Computed properties of GeZrO4 (P21/m)

GeZrO4 was derived from HfZrO4 (P21/m; itself made from HfO2 by substitution) by replacing Hf by Ge.

Method
We optimised the atoms and lattice with plane-wave PBE in GPAW, keeping the symmetry. We then ran the hybrid PBE0@PBE (GPAW) and r2SCAN (VASP) on the result.

Computing times, on virtual CPUs of a shared server
Method | k-points | One run
PBE (GPAW) | 5×7×4 | 6.1 min on 2 CPUs
r2SCAN (VASP) | 5×7×4 | not given
PBE0@PBE (GPAW) | 3×4×2 | 2.2 min on 4 CPUs
One run is the wall time to compute the 12-atom cell from scratch, at fixed geometry with those k-points, plus any analysis of its bands, orbitals and charges, which differs between methods.

An atom moved by 0.8 Å as the cell relaxed, so its bonds may not be those that it was built with. The cell's proportions changed by 27% as it relaxed. The PBE0@PBE k-mesh misses a band edge, which was reached by a step of 0.08 eV along the PBE bands. In PBE, the conduction edge lies off the points of symmetry and was only roughly located, which at times puts the electron mass 10% or more off.

Structure
The crystal is monoclinic (P21/m). Its primitive cell in fractional coordinates:
a, b, c = 5.628, 3.715, 7.042 Å; α, β, γ = 90°, 102.3°, 90°
O 0.1287 0.75 0.2849
O 0.8713 0.25 0.7151
O 0.3242 0.25 0.5566
O 0.6758 0.75 0.4434
O 0.1094 0.75 0.8414
O 0.8906 0.25 0.1586
O 0.4269 0.25 0.1333
O 0.5731 0.75 0.8667
Zr 0.2627 0.25 0.8162
Zr 0.7373 0.75 0.1838
Ge 0.2164 0.25 0.2989
Ge 0.7836 0.75 0.7011

Properties
Property | Method and value
Band gap (eV) | PBE gives 3.66, PBE0@PBE gives 6.28, r2SCAN gives 4.23
Formation energy (eV/atom) | PBE gives −2.433
Volume per atom (Å³) | PBE gives 11.99
Harmonic-mean electron mass (m_e) | PBE gives 1.217

In PBE the gap is indirect; the valence edge is mainly O p; the conduction edge is mainly Zr d and Ge s. LDA in the program VASP disagrees on the harmonic-mean electron mass, giving 2.071 m_e. The machine-learned potential MACE-MPA-0 has no result, as it relaxes the parent to another structure.

Experiment
A sample of this composition has been made, with a cell that fits I41/amd (Hirano et al., 2002).